GeSiP2Cl2 (Pmm2)

This crystal was modelled from GeSiAs2Cl2 (Pmm2; itself made from GeS2 by substitution) by replacing As by P.

How was it computed?
VASP relaxed the cell in r2SCAN+D3(BJ), with PBE PAW potentials (Si, P, Cl, Ge_d), a 500 eV cutoff, Gaussian smearing of 0.1 eV. A copy was also relaxed with PBE+D3(BJ) (VASP).

Computing times, on virtual CPUs of a shared server
Method | k-points | One run
r2SCAN+D3(BJ) (VASP) | 10×10×3 | not given
r2SCAN+D3(BJ) (GPAW) | 10×10×3 | 63 s on 6 CPUs
PBE+D3(BJ) (VASP) | 10×10×3 | not given
r2SCAN+rVV10 (VASP) | 10×10×3 | not given
One run is the wall time to compute the 6-atom cell from scratch, at fixed geometry with those k-points, plus any analysis of its bands, orbitals and charges, which differs between methods.

A machine-learned potential finds that this structure, once disturbed, distorts and gains at least 347 meV per atom. The density of states is a broadened average over interpolated bands, and can be 20% or more from the value at the Fermi level itself. The formation energy's elemental references include orthorhombic P.

Where are the atoms?
{"space_group": "Pmm2 (No. 25)", "abc_angstrom": [3.52, 3.566, 11.279], "angles": [90, 90, 90], "sites": [["Si", "1a", 0, 0, 0.5086], ["Cl", "1b", 0, 0.5, 0.8627], ["Cl", "1b", 0, 0.5, 0.3729], ["Ge", "1d", 0.5, 0.5, 0.0107], ["P", "1c", 0.5, 0, 0.6169], ["P", "1c", 0.5, 0, 0.1282]]}

What does the calculation predict?
Formation energy (eV/atom): r2SCAN+D3(BJ) gives −0.053, PBE+D3(BJ) gives −0.034
Volume per atom (Å³): r2SCAN+D3(BJ) gives 23.59, PBE+D3(BJ) gives 23.62
Density of states at E_F (states/eV per atom): r2SCAN+D3(BJ) gives 0.31, PBE+D3(BJ) gives 0.38

It has no band gap in r2SCAN+D3(BJ).